Magnetic moments of Li2V3O4F4 (Pm)

The starting structure is Materials Project mp-752838.

Method
VASP relaxed the atoms and the lattice in PBE+U, with PBE PAW potentials (Li_sv, O, F, V_pv), a 520 eV cutoff, Gaussian smearing of 0.05 eV, U = 3.25 eV on V d and 5×8×2 k-points along the computed cell's own vectors. r2SCAN was run once at that geometry, with no U, from the same starting spins. The spins are collinear and spin–orbit coupling is left out, so no moment has an orbital part. An atom's moment is the part within a sphere round it, so the atoms' moments needn't add up to the cell's. In a test, such moments on V to Ni lay typically 0.2 to 0.4 μB from measured ordered moments. In a test, a search of spin orders like the one below ended with antiparallel spins for three in four known antiferromagnets, and with parallel ones for seven in eight ferromagnets.

Computing times, on virtual CPUs of a shared server
Method | k-points | Work | Runs | Total CPU time
PBE+U (VASP) | 5×8×2 | 1 cell of 13 atoms, relaxed | 10 | 11 h
r2SCAN (VASP) | 5×8×2 | 1 cell of 13 atoms, fixed geometry | 1 | 49 min
A total includes any relaxation, mostly from another method's geometry, and further runs for band edges, spin states, other properties or references, whose cells and meshes can differ.

The PBE+U formation energy is against the pure elements, each relaxed by the same method but with no U on V. It includes the fitted corrections of Wang et al. (2021) that the Materials Project uses: −0.687 eV for each O, −0.462 eV for each F and −1.700 eV for each V. In a test on known compounds, such values lay typically 0.05 eV per atom from measured enthalpies, and over 0.18 in one case of ten. It doesn't show whether the crystal is stable against other compounds.

Results
Net spin moment of the 13-atom cell: PBE+U gives 5.00 μB, r2SCAN gives 5.00 μB
Formation energy: PBE+U gives −2.835 eV/atom
Volume: PBE+U gives 11.49 Å³ per atom

In PBE+U the state given has parallel spins, and a gap at the computed k-points. Its spins started with sizes of 3 μB on V. The crystal was first relaxed from a start with parallel spins, and two other patterns of signs were then tried at that geometry. The first state is the one given. The nearest other had antiparallel spins that cancel, and lay 1 meV per atom of V above it. So small a difference leaves the true order open. The relaxation kept the symmetry of the atoms and their starting spins. Any distortions of under 0.02 Å were then averaged out.

Structure
The crystal is monoclinic, Pm (No. 6), with a = 4.990 Å, b = 3.055 Å, c = 9.803 Å, β = 92.1°. These and the sites are of the conventional cell, and the computed one has 13 atoms.

Element | Site | Position | Spin moment in PBE+U (μB) | Spin moment in r2SCAN (μB)
Li | 1b | 0.0639, 1/2, 0.2907 | 0.00 | 0.00
Li | 1a | 0.9636, 0, 0.8921 | 0.00 | 0.00
O | 1a | 0.2887, 0, 0.2258 | −0.02 | −0.02
O | 1b | 0.3085, 1/2, 0.4614 | −0.04 | −0.05
O | 1b | 0.6927, 1/2, 0.2913 | −0.02 | −0.02
O | 1a | 0.8149, 0, 0.5194 | −0.08 | −0.10
F | 1b | 0.1671, 1/2, 0.9887 | 0.00 | 0.00
F | 1a | 0.2348, 0, 0.6973 | 0.01 | 0.02
F | 1a | 0.6630, 0, 0.0289 | 0.01 | 0.02
F | 1b | 0.8364, 1/2, 0.7737 | 0.00 | 0.00
V | 1b | 0.0331, 1/2, 0.6072 | 1.87 | 1.77
V | 1b | 0.4665, 1/2, 0.1195 | 1.90 | 1.85
V | 1a | 0.5296, 0, 0.3957 | 1.15 | 1.25